Relaxed structures: WMo3S3Se5

The amount of As in WMo3S3Se5 was varied, by putting it in place of one Se atom (site 3 of 5) in cells of 36 and 12 atoms. In each cell the atoms and the lattice relaxed.

As substituting for Se (site 3 of 5) in WMo3S3Se5 (P3m1), 6.67% As, relaxed in PBE+D3(BJ) (GPAW):
{"group": "P31m", "cell": {"a": 5.594, "c": 24.737}, "sites": [["As", "1a", 0, 0, 0.3049], ["Mo", "1a", 0, 0, 0.6323], ["Mo", "2b", "1/3", "2/3", 0.6322], ["Mo", "3c", 0, 0.3329, 0.374], ["Mo", "3c", 0, 0.3333, 0.8706], ["S", "1a", 0, 0, 0.8091], ["S", "2b", "1/3", "2/3", 0.8091], ["S", "3c", 0, 0.3334, 0.6937], ["S", "3c", 0, 0.3337, 0.0587], ["Se", "1a", 0, 0, 0.4419], ["Se", "1a", 0, 0, 0.9395], ["Se", "2b", "1/3", "2/3", 0.3061], ["Se", "2b", "1/3", "2/3", 0.4426], ["Se", "2b", "1/3", "2/3", 0.9395], ["Se", "3c", 0, 0.3319, 0.1901], ["Se", "3c", 0, 0.3332, 0.5633], ["W", "1a", 0, 0, 0.1206], ["W", "2b", "1/3", "2/3", 0.1208]]}

As substituting for Se (site 3 of 5) in WMo3S3Se5 (P3m1), 20% As, spin-polarized, relaxed in PBE+D3(BJ) (GPAW):
12
Lattice="1.6051 2.7802 0 -3.2103 0 0 0 0 24.8666" pbc="T T T"
S -1.605 0.927 1.46
W 0 1.853 3.003
Se -1.605 0.927 4.729
As 0 1.853 7.51
Mo -1.605 0.927 9.294
Se 0 1.853 10.999
Se -1.605 0.927 14.033
Mo 0 1.853 15.744
S -1.605 0.927 17.273
S 0 1.853 20.129
Mo -1.605 0.927 21.657
Se 0 1.853 23.368
